Tetragonal CsBaClBr2 from first principles

This crystal was modelled from CsPbClBr2 (P4/mmm; itself made from CsPbBr3 by substitution) by replacing Pb by Ba.

How was it computed?
PBE: plane-wave DFT (GPAW), gave the structure
HSE06: hybrid DFT (VASP), at the PBE geometry
MACE-MPA-0+D3(BJ): machine-learned potential, relaxed for itself

Computing times, on virtual CPUs of a shared server
Method | k-points | One run
PBE (GPAW) | 4×4×5 | 79 s on 2 CPUs
LAK (VASP) | 4×4×5 | not given
HSE06 (VASP) | 3×3×3 | not given
MACE-MPA-0+D3(BJ) | n/a | under 1 s on 1 CPU
One run is the wall time to compute the 5-atom cell from scratch, at fixed geometry with those k-points, plus any analysis of its bands, orbitals and charges, which differs between methods.

A machine-learned potential finds that this structure, once disturbed, distorts and gains at least 46 meV per atom. The HSE06 k-mesh misses a band edge, which was reached by a step of 0.11 eV along the PBE bands. The formation energy's elemental references include the Br2 molecule.

Where are the atoms?
The crystal is tetragonal (P4/mmm). Its primitive cell in POSCAR format:
CsBaClBr2
1.0
6.3618 0 0
0 6.3618 0
0 0 5.9972
Cl Br Cs Ba
1 2 1 1
Direct
0.5 0.5 0
0.5 0 0.5
0 0.5 0.5
0 0 0
0.5 0.5 0.5

What is known of its stability?
At 0 K, local-orbital LDA in the program SIESTA finds it unstable, with imaginary vibration at the zone centre (down to 57i cm⁻¹).

What does the calculation predict?
Property | PBE | HSE06 | MACE-MPA-0+D3(BJ)
Band gap (eV) | 4.14 | 5.27 | n/a
Formation energy (eV/atom) | −2.174 | n/a | −2.321
Volume per atom (Å³) | 48.54 | n/a | 46.97
Bulk modulus (GPa) | 15 | n/a | 16
Shear modulus (GPa) | 6 | n/a | 7

In PBE the gap is indirect; the valence edge is mainly Br p; the conduction edge is mainly Br s and Cs s. Local-orbital LDA in the program SIESTA disagrees on the volume per atom, giving 43.20 Å³.